Relaxed structures: ScAgGaSn

In ScAgGaSn, every Ga atom was replaced by Al, Si or Zn. Each began in the structure of ScAgGaSn, and the atoms and the lattice relaxed within its symmetry.

ScAgGaSn (Pmmm), relaxed in PBEsol (our DFT code):
{"group": "Pmmm", "cell": {"a": 4.112, "b": 4.276, "c": 4.301}, "sites": [["Ag", "1g", 0, 0.5, 0.5], ["Ga", "1d", 0.5, 0, 0.5], ["Sc", "1a", 0, 0, 0], ["Sn", "1f", 0.5, 0.5, 0]]}

ScAgGaSn (Pmmm), relaxed in vdW-DF2 (VASP):
{"group": "Pmmm", "cell": {"a": 4.289, "b": 4.485, "c": 4.585}, "sites": [["Ag", "1g", 0, 0.5, 0.5], ["Ga", "1d", 0.5, 0, 0.5], ["Sc", "1a", 0, 0, 0], ["Sn", "1f", 0.5, 0.5, 0]]}

ScAgGaSn (Pmmm), relaxed in LAK (VASP):
{"group": "Pmmm", "cell": {"a": 4.223, "b": 4.404, "c": 4.429}, "sites": [["Ag", "1g", 0, 0.5, 0.5], ["Ga", "1d", 0.5, 0, 0.5], ["Sc", "1a", 0, 0, 0], ["Sn", "1f", 0.5, 0.5, 0]]}

ScAgGaSn (Pmmm), relaxed in HSE06 (our DFT code):
{"group": "Pmmm", "cell": {"a": 4.173, "b": 4.322, "c": 4.351}, "sites": [["Ag", "1g", 0, 0.5, 0.5], ["Ga", "1d", 0.5, 0, 0.5], ["Sc", "1a", 0, 0, 0], ["Sn", "1f", 0.5, 0.5, 0]]}

ScAgAlSn (Pmmm), relaxed in vdW-DF2 (VASP):
{"group": "Pmmm", "cell": {"a": 4.319, "b": 4.322, "c": 4.601}, "sites": [["Ag", "1d", 0.5, 0, 0.5], ["Al", "1g", 0, 0.5, 0.5], ["Sc", "1a", 0, 0, 0], ["Sn", "1f", 0.5, 0.5, 0]]}

ScAgAlSn (Pmmm), relaxed in LAK (VASP):
{"group": "Pmmm", "cell": {"a": 4.265, "b": 4.29, "c": 4.448}, "sites": [["Ag", "1g", 0, 0.5, 0.5], ["Al", "1d", 0.5, 0, 0.5], ["Sc", "1a", 0, 0, 0], ["Sn", "1f", 0.5, 0.5, 0]]}

ScAgSiSn (Pmmm), unstable to distortion according to a learned potential, relaxed in PBEsol (our DFT code):
{"group": "Pmmm", "cell": {"a": 4.008, "b": 4.032, "c": 4.6}, "sites": [["Ag", "1d", 0.5, 0, 0.5], ["Sc", "1a", 0, 0, 0], ["Si", "1f", 0.5, 0.5, 0], ["Sn", "1g", 0, 0.5, 0.5]]}

ScAgSiSn (Pmmm), unstable to distortion according to a learned potential, relaxed in LAK (VASP):
{"group": "Pmmm", "cell": {"a": 4.118, "b": 4.146, "c": 4.695}, "sites": [["Ag", "1d", 0.5, 0, 0.5], ["Sc", "1a", 0, 0, 0], ["Si", "1f", 0.5, 0.5, 0], ["Sn", "1g", 0, 0.5, 0.5]]}

ScAgSiSn (Pmmm), unstable to distortion according to a learned potential, relaxed in HSE06 (our DFT code):
{"group": "Pmmm", "cell": {"a": 4.06, "b": 4.091, "c": 4.623}, "sites": [["Ag", "1d", 0.5, 0, 0.5], ["Sc", "1a", 0, 0, 0], ["Si", "1f", 0.5, 0.5, 0], ["Sn", "1g", 0, 0.5, 0.5]]}

ScAgZnSn (Pmmm), relaxed in PBEsol (our DFT code):
{"group": "Pmmm", "cell": {"a": 4.135, "b": 4.174, "c": 4.31}, "sites": [["Ag", "1d", 0.5, 0, 0.5], ["Sc", "1a", 0, 0, 0], ["Sn", "1f", 0.5, 0.5, 0], ["Zn", "1g", 0, 0.5, 0.5]]}

ScAgZnSn (Pmmm), relaxed in LAK (VASP):
{"group": "Pmmm", "cell": {"a": 4.238, "b": 4.279, "c": 4.503}, "sites": [["Ag", "1d", 0.5, 0, 0.5], ["Sc", "1a", 0, 0, 0], ["Sn", "1f", 0.5, 0.5, 0], ["Zn", "1g", 0, 0.5, 0.5]]}

ScAgZnSn (Pmmm), relaxed in HSE06 (our DFT code):
{"group": "Pmmm", "cell": {"a": 4.176, "b": 4.221, "c": 4.424}, "sites": [["Ag", "1d", 0.5, 0, 0.5], ["Sc", "1a", 0, 0, 0], ["Sn", "1f", 0.5, 0.5, 0], ["Zn", "1g", 0, 0.5, 0.5]]}

ScAgAlSn (Pmmm), held on the lattice of ScAgGaSn, relaxed in r2SCAN (our DFT code):
{"group": "Pmmm", "cell": {"a": 4.155, "b": 4.316, "c": 4.34}, "sites": [["Ag", "1g", 0, 0.5, 0.5], ["Al", "1d", 0.5, 0, 0.5], ["Sc", "1a", 0, 0, 0], ["Sn", "1f", 0.5, 0.5, 0]]}

ScAgAlSn (Pmmm), held on the lattice of ScAgGaSn, relaxed in PBEsol (our DFT code):
{"group": "Pmmm", "cell": {"a": 4.112, "b": 4.277, "c": 4.301}, "sites": [["Ag", "1g", 0, 0.5, 0.5], ["Al", "1d", 0.5, 0, 0.5], ["Sc", "1a", 0, 0, 0], ["Sn", "1f", 0.5, 0.5, 0]]}

ScAgAlSn (Pmmm), held on the lattice of ScAgGaSn, relaxed in LAK (VASP):
{"group": "Pmmm", "cell": {"a": 4.223, "b": 4.404, "c": 4.428}, "sites": [["Ag", "1g", 0, 0.5, 0.5], ["Al", "1d", 0.5, 0, 0.5], ["Sc", "1a", 0, 0, 0], ["Sn", "1f", 0.5, 0.5, 0]]}

ScAgAlSn (Pmmm), held on the lattice of ScAgGaSn, relaxed in HSE06 (our DFT code):
{"group": "Pmmm", "cell": {"a": 4.173, "b": 4.322, "c": 4.351}, "sites": [["Ag", "1g", 0, 0.5, 0.5], ["Al", "1d", 0.5, 0, 0.5], ["Sc", "1a", 0, 0, 0], ["Sn", "1f", 0.5, 0.5, 0]]}
